Relaxed structures: V2CuAl

One point defect at a time was put into V2CuAl: Al-on-V antisite; Cu-on-V antisite; Al-on-Cu antisite. The perfect cell has 32 atoms. Its lattice was held, and the atoms relaxed.

V2CuAl (P4/mmm), relaxed in r2SCAN+D3(BJ)-ATM:
{"group": "P4/mmm", "cell": {"a": 3.53, "c": 4.149}, "sites": [["Al", "1c", 0.5, 0.5, 0], ["Cu", "1a", 0, 0, 0], ["V", "2e", 0, 0.5, 0.5]]}

A neutral Al-on-V antisite in V2CuAl (P4/mmm), 32-atom cell, relaxed in r2SCAN:
{"group": "Fmmm", "cell": {"a": 8.327, "b": 14.173, "c": 14.173}, "sites": [["Al", "4a", 0, 0, 0], ["Al", "16k", 0.25, 0.1254, 0.25], ["Al", "16o", 0.2492, 0.1267, 0.5], ["Cu", "16j", 0.25, 0.25, 0.1253], ["Cu", "16n", 0.2466, 0, 0.125], ["V", "4b", 0, 0, 0.5], ["V", "8c", 0, 0.25, 0.25], ["V", "8h", 0, 0.2499, 0], ["V", "8i", 0, 0, 0.25], ["V", "16m", 0, 0.1234, 0.3757], ["V", "16m", 0, 0.1286, 0.127]]}

A neutral Al-on-V antisite in V2CuAl (P4/mmm), 32-atom cell, relaxed in PBEsol:
{"group": "Fmmm", "cell": {"a": 8.304, "b": 14.084, "c": 14.084}, "sites": [["Al", "4a", 0, 0, 0], ["Al", "16k", 0.25, 0.1253, 0.25], ["Al", "16o", 0.2491, 0.1269, 0.5], ["Cu", "16j", 0.25, 0.25, 0.1254], ["Cu", "16n", 0.2466, 0, 0.125], ["V", "4b", 0, 0, 0.5], ["V", "8c", 0, 0.25, 0.25], ["V", "8h", 0, 0.2499, 0], ["V", "8i", 0, 0, 0.2499], ["V", "16m", 0, 0.1234, 0.3757], ["V", "16m", 0, 0.129, 0.1272]]}

A neutral Al-on-V antisite in V2CuAl (P4/mmm), 32-atom cell, relaxed in r2SCAN+D3(BJ)-ATM:
{"group": "Fmmm", "cell": {"a": 8.299, "b": 14.119, "c": 14.119}, "sites": [["Al", "4a", 0, 0, 0], ["Al", "16k", 0.25, 0.1254, 0.25], ["Al", "16o", 0.2493, 0.1267, 0.5], ["Cu", "16j", 0.25, 0.25, 0.1252], ["Cu", "16n", 0.2466, 0, 0.1249], ["V", "4b", 0, 0, 0.5], ["V", "8c", 0, 0.25, 0.25], ["V", "8h", 0, 0.2499, 0], ["V", "8i", 0, 0, 0.25], ["V", "16m", 0, 0.1234, 0.3757], ["V", "16m", 0, 0.1286, 0.127]]}

A neutral Cu-on-V antisite in V2CuAl (P4/mmm), 32-atom cell, relaxed in r2SCAN:
{"group": "Fmmm", "cell": {"a": 8.327, "b": 14.173, "c": 14.173}, "sites": [["Al", "16k", 0.25, 0.1268, 0.25], ["Al", "16o", 0.2467, 0.1226, 0], ["Cu", "4a", 0, 0, 0], ["Cu", "16j", 0.25, 0.25, 0.1233], ["Cu", "16n", 0.2471, 0, 0.1269], ["V", "4b", 0, 0, 0.5], ["V", "8c", 0, 0.25, 0.25], ["V", "8h", 0, 0.2493, 0], ["V", "8i", 0, 0, 0.2502], ["V", "16m", 0, 0.1236, 0.3767], ["V", "16m", 0, 0.128, 0.1281]]}

A neutral Cu-on-V antisite in V2CuAl (P4/mmm), 32-atom cell, relaxed in PBEsol:
{"group": "Fmmm", "cell": {"a": 8.304, "b": 14.084, "c": 14.084}, "sites": [["Al", "16k", 0.25, 0.1267, 0.25], ["Al", "16o", 0.2465, 0.1227, 0], ["Cu", "4a", 0, 0, 0], ["Cu", "16j", 0.25, 0.25, 0.1234], ["Cu", "16n", 0.247, 0, 0.1269], ["V", "4b", 0, 0, 0.5], ["V", "8c", 0, 0.25, 0.25], ["V", "8h", 0, 0.2493, 0], ["V", "8i", 0, 0, 0.2499], ["V", "16m", 0, 0.1236, 0.3766], ["V", "16m", 0, 0.1284, 0.1282]]}

A neutral Cu-on-V antisite in V2CuAl (P4/mmm), 32-atom cell, relaxed in r2SCAN+D3(BJ)-ATM:
{"group": "Fmmm", "cell": {"a": 8.299, "b": 14.119, "c": 14.119}, "sites": [["Al", "16k", 0.25, 0.1268, 0.25], ["Al", "16o", 0.2467, 0.1226, 0], ["Cu", "4a", 0, 0, 0], ["Cu", "16j", 0.25, 0.25, 0.1233], ["Cu", "16n", 0.247, 0, 0.1268], ["V", "4b", 0, 0, 0.5], ["V", "8c", 0, 0.25, 0.25], ["V", "8h", 0, 0.2493, 0], ["V", "8i", 0, 0, 0.2502], ["V", "16m", 0, 0.1236, 0.3767], ["V", "16m", 0, 0.1279, 0.128]]}

A neutral Al-on-Cu antisite in V2CuAl (P4/mmm), 32-atom cell, relaxed in r2SCAN:
{"group": "I4/mmm", "cell": {"a": 10.022, "c": 8.327}, "sites": [["Al", "2a", 0, 0, 0], ["Al", "8i", 0, 0.2586, 0], ["Al", "8j", 0, 0.2493, 0.5], ["Cu", "2b", 0, 0, 0.5], ["Cu", "4c", 0, 0.5, 0], ["Cu", "8h", 0.2498, 0.2498, 0.5], ["V", "16k", 0.1249, 0.3751, 0.25], ["V", "16m", 0.1253, 0.1253, 0.248]]}

A neutral Al-on-Cu antisite in V2CuAl (P4/mmm), 32-atom cell, relaxed in PBEsol:
{"group": "I4/mmm", "cell": {"a": 9.959, "c": 8.304}, "sites": [["Al", "2a", 0, 0, 0], ["Al", "8i", 0, 0.2587, 0], ["Al", "8j", 0, 0.2492, 0.5], ["Cu", "2b", 0, 0, 0.5], ["Cu", "4c", 0, 0.5, 0], ["Cu", "8h", 0.2498, 0.2498, 0.5], ["V", "16k", 0.1249, 0.3751, 0.25], ["V", "16m", 0.1254, 0.1254, 0.2481]]}

A neutral Al-on-Cu antisite in V2CuAl (P4/mmm), 32-atom cell, relaxed in r2SCAN+D3(BJ)-ATM:
{"group": "I4/mmm", "cell": {"a": 9.984, "c": 8.299}, "sites": [["Al", "2a", 0, 0, 0], ["Al", "8i", 0, 0.2586, 0], ["Al", "8j", 0, 0.2493, 0.5], ["Cu", "2b", 0, 0, 0.5], ["Cu", "4c", 0, 0.5, 0], ["Cu", "8h", 0.2498, 0.2498, 0.5], ["V", "16k", 0.1249, 0.3751, 0.25], ["V", "16m", 0.1253, 0.1253, 0.248]]}
